Triclinic Li2Na2ZrS3Se from first principles

This crystal was derived from Cs2Ag2ZrS3Se (P1) by replacing Ag by Na, then replacing Cs by Li.

Method
The geometry is from r2SCAN (our DFT code, 500 eV cutoff). Single-point runs followed with the hybrid HSE06 (VASP).

Computing times, on virtual CPUs of a shared AMD EPYC server
Method | k-points | One run
r2SCAN (our DFT code) | 4×4×4 | 85 s on 1 CPU
SCAN (VASP) | 4×4×4 | not given
HSE06 (VASP) | 2×3×2 | not given
DD-r2SCANH (VASP) | 2×3×2 | not given
One run is the wall time to compute the 9-atom cell from scratch, at fixed geometry with those k-points, plus any analysis of its bands, orbitals and charges, which differs between methods. One run of DD-r2SCANH (VASP) leaves out the run for its permittivity.

An atom moved by 1.0 Å as the cell relaxed, so its bonds may not be those that it was built with. The cell's proportions changed by 54% as it relaxed. To within 0.02 Å, the relaxed crystal has the higher symmetry Cm. In a test of crystals so near a higher symmetry, about one in twenty had stopped over 1 meV per atom short of its minimum. The formation energy's elemental references include the S8 molecule.

Structure
The crystal is triclinic (P1). Its primitive cell in JSON:
{"lattice_angstrom": [[6.5246, -0.6442, 1.5386], [-0.6928, 6.6983, -0.0427], [1.5037, 3.1179, 5.8884]], "species": ["S", "S", "S", "Se", "Zr", "Na", "Na", "Li", "Li"], "fractional": [[0.3577, 0.1486, 0.7569], [0.9153, 0.7063, 0.757], [0.2022, 0.4024, 0.2162], [0.5909, 0.0081, 0.2218], [0.2678, 0.0771, 0.476], [0.727, 0.0295, 0.577], [0.2142, 0.5167, 0.5773], [0.0621, 0.7135, 0.0454], [0.5513, 0.3682, 0.9013]]}

Properties
Method | Band gap (eV) | Formation energy (eV/atom) | Volume per atom (Å³) | Mean static permittivity
r2SCAN | 2.78 | −1.430 | 26.31 | 6.4
HSE06 | 3.38 | n/a | n/a | n/a

In r2SCAN the gap is direct; the valence edge is mainly Se p and S p; the conduction edge is mainly Zr d. The hybrid DD-r2SCANH in the program VASP disagrees on the band gap, giving 4.49 eV.

Stability
At 0 K, r2SCAN finds no imaginary vibration at the zone centre, though the machine-learned potential PET-OMat-S finds a vibration that is very soft or unstable.